Computed properties of Sc3RhNi2Si3 (Amm2)

This crystal was modelled from Sc3RhCo2Ge3 (Amm2) by replacing Co by Ni, then replacing Ge by Si.

We optimised the atoms and lattice with plane-wave r2SCAN in VASP, keeping the symmetry. For comparison we relaxed it with PBEsol (VASP) and the machine-learned potential PET-OMat-S.

Computing times, on virtual CPUs of a shared Intel Xeon server
Method | k-points | One run
r2SCAN (VASP) | 9×6×6 | 3.2 min on 8 CPUs
PBEsol (VASP) | 9×6×6 | 2.9 min on 2 CPUs
MS0 (VASP) | 9×6×6 | 6.3 min on 4 CPUs
LAK (VASP) | 9×6×6 | 6.5 min on 4 CPUs
PET-OMat-S | n/a | under 1 s on 1 CPU
One run is the wall time to compute the 9-atom cell from scratch, at fixed geometry with those k-points, plus any analysis of its bands, orbitals and charges, which differs between methods.

The properties listed below are for a state with no moment on Ni. Optical values are for the mean permittivity over polarisations, from direct transitions, broadened by 0.1 eV or more, and lack excitons, local fields and phonons. They have a k-mesh of their own (12×8×8), which can leave them a few per cent off. Free electrons have Gaussian fillings of 0.2 eV here, and an assumed damping of 0.1 eV. In tests on known metals, the reflectance of orange or red light was typically 5 points off, but up to 30 in coloured ones such as copper and gold. In tests on known crystals, the index and extinction at 193 nm were typically 0.1 off, and at times 0.6.

The crystal is orthorhombic (Amm2). Its primitive cell in JSON:
{"lattice_angstrom": [[0.0, 0.0, -3.8799], [3.2125, 5.4333, 0.0], [3.2125, -5.4333, 0.0]], "species": ["Sc", "Sc", "Sc", "Ni", "Ni", "Si", "Si", "Si", "Rh"], "fractional": [[0.0, 0.0044, 0.0044], [0.0, 0.5701, 0.1434], [0.0, 0.1434, 0.5701], [0.5, 0.8195, 0.5808], [0.5, 0.5808, 0.8195], [0.0, 0.5854, 0.5854], [0.5, 0.2413, 0.903], [0.5, 0.903, 0.2413], [0.5, 0.3398, 0.3398]]}

Property | Method and value
Formation energy (eV/atom) | r2SCAN gives −0.938, PBEsol gives −0.962, PET-OMat-S gives −0.900
Volume per atom (Å³) | r2SCAN gives 15.05, PBEsol gives 14.73, PET-OMat-S gives 15.19
Reflectance at 589 nm (%) | r2SCAN gives 45.7, PBEsol gives 47.8
Refractive index at 589 nm | r2SCAN gives 3.28, PBEsol gives 3.33
Extinction coefficient at 193 nm | r2SCAN gives 1.99, PBEsol gives 2.05

It has no band gap in r2SCAN, and the states at the Fermi level are mainly Ni d and Sc d.

At 0 K, PET-OMat-S finds no imaginary vibration in a supercell of 72 atoms.